Crystal record: Cd4PbS3Te2 (R3m)

Cd4PbS3Te2 was derived from Cd4HgS3Te2 (R3m; itself made from CdS by substitution) by replacing Hg by Pb.

How was it computed?
The geometry is from r2SCAN (our DFT code, 500 eV cutoff) under symmetry constraints. Single-point runs followed with the hybrid HSE06 (VASP). Values from PBEsol (our DFT code) follow a separate relaxation.

Computing times, on virtual CPUs of a shared AMD EPYC server
Method | k-points | One run
r2SCAN (our DFT code) | 7×7×7 | 2.4 min on 2 CPUs
PBEsol (our DFT code) | 7×7×7 | 2 min on 1 CPU
TASK (VASP) | 7×7×7 | not given
HSE06 (VASP) | 4×4×4 | not given
HISS+SOC (our DFT code) | 4×4×4 | 4.8 min on 16 CPUs
One run is the wall time to compute the 10-atom cell from scratch, at fixed geometry with those k-points, plus any analysis of its bands, orbitals and charges, which differs between methods. Semilocal runs correct the energies, forces and stresses of HISS+SOC (our DFT code) for a coarse k-mesh, and a single run's time leaves them out.

A machine-learned potential finds that this structure, once disturbed, distorts and gains at least 22 meV per atom. Spin-orbit coupling is left out of the properties listed below, though the crystal holds Pb and Te. The formation energy's elemental references include the S8 molecule.

Where are the atoms?
Trigonal, R3m (No. 160, hexagonal axes), with a = 4.404 Å, c = 55.614 Å
S 3a (0, 0, 0.9485), 3a (0, 0, 0.7478), 3a (0, 0, 0.3567)
Cd 3a (0, 0, 0.6023), 3a (0, 0, 0.1979), 3a (0, 0, 0.7937), 3a (0, 0, 0.4028)
Te 3a (0, 0, 0.5513), 3a (0, 0, 0.1471)
Pb 3a (0, 0, 0.0019)

What does the calculation predict?
Property | r2SCAN | HSE06 | PBEsol
Band gap (eV) | 0.67 | 1.08 | 0.25
Formation energy (eV/atom) | −0.597 | n/a | −0.424
Volume per atom (Å³) | 31.14 | n/a | 30.25
Harmonic-mean electron mass (m_e) | 0.212 | n/a | n/a
Harmonic-mean hole mass (m_e) | 0.33 | n/a | n/a

In r2SCAN the gap is direct; the valence edge is mainly Te p. TASK in the program VASP disagrees on the band gap, giving 1.46 eV. mBJ in the program VASP has no result, as it failed a test of convergence.

What is known of its stability?
At 0 K, r2SCAN finds a vibration that is very soft or unstable.